Relaxed structures: RbZn4As3

In RbZn4As3, every Rb atom was replaced by Na, K or Cs. Each began in the structure of RbZn4As3, and the atoms and the lattice relaxed within its symmetry.

NaZn4As3 (P4/mmm), unstable to distortion according to a learned potential, relaxed in r2SCAN (VASP):
{"group": "P4/mmm", "cell": {"a": 4.084, "c": 9.939}, "sites": [["As", "1a", 0, 0, 0], ["As", "2h", 0.5, 0.5, 0.3102], ["Na", "1b", 0, 0, 0.5], ["Zn", "4i", 0, 0.5, 0.1669]]}

KZn4As3 (P4/mmm), relaxed in PBEsol (VASP):
{"group": "P4/mmm", "cell": {"a": 4.102, "c": 10.102}, "sites": [["As", "1a", 0, 0, 0], ["As", "2h", 0.5, 0.5, 0.3013], ["K", "1b", 0, 0, 0.5], ["Zn", "4i", 0, 0.5, 0.1619]]}

CsZn4As3 (P4/mmm), held on the lattice of RbZn4As3, relaxed in r2SCAN (VASP):
{"group": "P4/mmm", "cell": {"a": 4.147, "c": 10.419}, "sites": [["As", "1a", 0, 0, 0], ["As", "2h", 0.5, 0.5, 0.2855], ["Cs", "1b", 0, 0, 0.5], ["Zn", "4i", 0, 0.5, 0.1553]]}

CsZn4As3 (P4/mmm), held on the lattice of RbZn4As3, relaxed in PBEsol (VASP):
{"group": "P4/mmm", "cell": {"a": 4.129, "c": 10.244}, "sites": [["As", "1a", 0, 0, 0], ["As", "2h", 0.5, 0.5, 0.2909], ["Cs", "1b", 0, 0, 0.5], ["Zn", "4i", 0, 0.5, 0.1568]]}
